Computed properties of Hf9Co11 (I4/m)

Hf9Co11 was derived from Hf9Ni11 (I4/m) by replacing Ni by Co.

We optimised the atoms and lattice with plane-wave r2SCAN in our DFT code, keeping the symmetry. We then ran the hybrid HSE06 (our DFT code) on the result. For comparison we relaxed it with PBEsol (our DFT code) and the machine-learned potential MACE-MPA-0.

Computing times, on virtual CPUs of a shared AMD EPYC server
Method | k-points | One run
r2SCAN (our DFT code) | 6×6×6 | 2.4 min on 2 CPUs
r2SCAN (GPAW) | 6×6×6 | not given
PBEsol (our DFT code) | 6×6×6 | 88 s on 2 CPUs
r2SCAN (our DFT code, second run) | 6×6×6 | 70 s on 2 CPUs
HSE06 (our DFT code) | 6×6×6 | 2 min on 16 CPUs
HISS (our DFT code) | 6×6×6 | 2 min on 16 CPUs
MACE-MPA-0 | n/a | under 1 s on 1 CPU
One run is the wall time to compute the 20-atom cell from scratch, at fixed geometry with those k-points, plus any analysis of its bands, orbitals and charges, which differs between methods.

The properties listed below are for a state with no moment on Co. HSE06 tends to make a metal's bands too wide and its moments too large, so a GGA is often nearer to measurement. The density of states is a broadened average over interpolated bands, and can be 20% or more from the value at the Fermi level itself. A review of the runs doubts the density of states and band gap from HISS (our DFT code), as the run may have ended in a false, metastable or unconverged electronic or spin state.

data_Hf9Co11
_symmetry_space_group_name_H-M 'I4/m'
_symmetry_Int_Tables_number 87
_cell_length_a 9.481
_cell_length_b 9.481
_cell_length_c 6.548
_cell_angle_alpha 90
_cell_angle_beta 90
_cell_angle_gamma 90
loop_
_atom_site_label
_atom_site_fract_x
_atom_site_fract_y
_atom_site_fract_z
Co1 0 0 0.5
Co2 0 0.5 0.25
Co3 0.2066 0.1059 0.2198
Hf1 0 0 0
Hf2 0.0923 0.3111 0
Hf3 0.41 0.2409 0

At 0 K, MACE-MPA-0 finds it unstable, with imaginary vibration at the zone centre (down to 42i cm⁻¹).

Property | Method and value
Formation energy (eV/atom) | r2SCAN gives −0.216, PBEsol gives −0.358, MACE-MPA-0 gives −0.354
Volume per atom (Å³) | r2SCAN gives 14.71, PBEsol gives 14.47, MACE-MPA-0 gives 15.03
Bulk modulus (GPa) | MACE-MPA-0 gives 153
Density of states within 0.4 eV of E_F (states/eV per atom) | r2SCAN gives 0.71, HSE06 gives 0.40, PBEsol gives 0.76

It has no band gap in r2SCAN, and the states at the Fermi level are mainly Co d. It has none in HSE06 or HISS either.